Monoclinic Ga6TeSe5 from first principles

The starting structure is that of GaSe (R3m), with 1/6 of the Se replaced by Te in one ordered arrangement.

Method
r2SCAN+D3(BJ): meta-GGA DFT (VASP), gave the structure
HSE06@PBE: hybrid DFT (GPAW), at the r2SCAN+D3(BJ) geometry

Computing times, on virtual CPUs of a shared server
Method | k-points | One run
r2SCAN+D3(BJ) (VASP) | 7×7×7 | not given
r2SCAN+D3(BJ) (GPAW) | 7×7×7 | 13 min on 8 CPUs
GLLB-SC (GPAW) | 7×7×7 | 7 min on 4 CPUs
HSE06@PBE (GPAW) | 4×4×4 | 11 min on 8 CPUs
One run is the wall time to compute the 12-atom cell from scratch, at fixed geometry with those k-points, plus any analysis of its bands, orbitals and charges, which differs between methods.

Spin-orbit coupling is left out of the properties listed below, though the crystal holds Te.

Structure
{"space_group": "Cm (No. 8)", "abc_angstrom": [16.403, 3.814, 11.998], "angles": [90, 125.27, 90], "sites": [["Ga", "2a", 0.0646, 0, 0.9844], ["Ga", "2a", 0.2684, 0, 0.6861], ["Ga", "2a", 0.4039, 0, 0.6581], ["Ga", "2a", 0.5988, 0, 0.3472], ["Ga", "2a", 0.7287, 0, 0.3094], ["Ga", "2a", 0.9311, 0, 0.0165], ["Se", "2a", 0.0206, 0, 0.7522], ["Se", "2a", 0.7579, 0, 0.8087], ["Se", "2a", 0.0958, 0, 0.4763], ["Se", "2a", 0.6808, 0, 0.0745], ["Se", "2a", 0.424, 0, 0.142], ["Te", "2a", 0.3616, 0, 0.4104]]}

Properties
Band gap (eV): r2SCAN+D3(BJ) gives 1.27, HSE06@PBE gives 1.52
Formation energy (eV/atom): r2SCAN+D3(BJ) gives −0.624
Volume per atom (Å³): r2SCAN+D3(BJ) gives 25.54

In r2SCAN+D3(BJ) the gap is direct; the valence edge is mainly Se p and Ga p; the conduction edge is mainly Ga s and Se s. Local-orbital LDA in the program GPAW disagrees on the band gap, giving 0.61 eV. PBE+D3(BJ) in the program GPAW disagrees on the band gap, giving 0.66 eV.

Stability
At 0 K, the machine-learned potential SevenNet-l3i5+D3(BJ) finds no imaginary vibration in a supercell of 24 atoms.